Relaxed structures: InGaAlN3

In InGaAlN3, one Al atom in 6 (site 1 of 2) was replaced by Hg or Pb. All runs used one cell of 36 atoms, in which the atoms and the lattice relaxed.

InGaAlN3 (P3m1), relaxed in PBEsol (Quantum ESPRESSO):
{"group": "P3m1", "cell": {"a": 3.264, "c": 16.072}, "sites": [["Al", "1a", 0, 0, 0.4999], ["Al", "1b", "1/3", "2/3", 0.9999], ["Ga", "1b", "1/3", "2/3", 0.3434], ["Ga", "1b", "1/3", "2/3", 0.6558], ["In", "1a", 0, 0, 0.1695], ["In", "1a", 0, 0, 0.829], ["N", "1a", 0, 0, 0.0341], ["N", "1a", 0, 0, 0.3824], ["N", "1a", 0, 0, 0.6943], ["N", "1b", "1/3", "2/3", 0.2237], ["N", "1b", "1/3", "2/3", 0.5344], ["N", "1b", "1/3", "2/3", 0.8835]]}

Hg substituting for Al (site 1 of 2) in InGaAlN3 (P3m1), 1 in 6, relaxed in PBEsol (Quantum ESPRESSO):
{"group": "P31m", "cell": {"a": 5.709, "c": 16.157}, "sites": [["Al", "2b", "1/3", "2/3", 0.4996], ["Al", "3c", 0, 0.6689, 0.0003], ["Ga", "3c", 0, 0.6587, 0.3424], ["Ga", "3c", 0, 0.6606, 0.6585], ["Hg", "1a", 0, 0, 0.4952], ["In", "1a", 0, 0, 0.1731], ["In", "1a", 0, 0, 0.829], ["In", "2b", "1/3", "2/3", 0.1681], ["In", "2b", "1/3", "2/3", 0.8332], ["N", "1a", 0, 0, 0.3073], ["N", "1a", 0, 0, 0.6351], ["N", "1a", 0, 0, 0.9645], ["N", "2b", "1/3", "2/3", 0.3007], ["N", "2b", "1/3", "2/3", 0.6191], ["N", "2b", "1/3", "2/3", 0.9672], ["N", "3c", 0, 0.6146, 0.4606], ["N", "3c", 0, 0.6625, 0.779], ["N", "3c", 0, 0.6703, 0.1158]]}

Pb substituting for Al (site 1 of 2) in InGaAlN3 (P3m1), 1 in 6, spin-polarized, relaxed in PBEsol (Quantum ESPRESSO):
{"group": "P31m", "cell": {"a": 5.727, "c": 16.196}, "sites": [["Al", "2b", "1/3", "2/3", 0.5003], ["Al", "3c", 0, 0.6698, 0.0004], ["Ga", "3c", 0, 0.6545, 0.3394], ["Ga", "3c", 0, 0.6594, 0.6617], ["In", "1a", 0, 0, 0.173], ["In", "1a", 0, 0, 0.8292], ["In", "2b", "1/3", "2/3", 0.1657], ["In", "2b", "1/3", "2/3", 0.8344], ["N", "1a", 0, 0, 0.3092], ["N", "1a", 0, 0, 0.6342], ["N", "1a", 0, 0, 0.9646], ["N", "2b", "1/3", "2/3", 0.299], ["N", "2b", "1/3", "2/3", 0.6189], ["N", "2b", "1/3", "2/3", 0.9682], ["N", "3c", 0, 0.608, 0.4591], ["N", "3c", 0, 0.6618, 0.7804], ["N", "3c", 0, 0.6721, 0.1159], ["Pb", "1a", 0, 0, 0.4958]]}
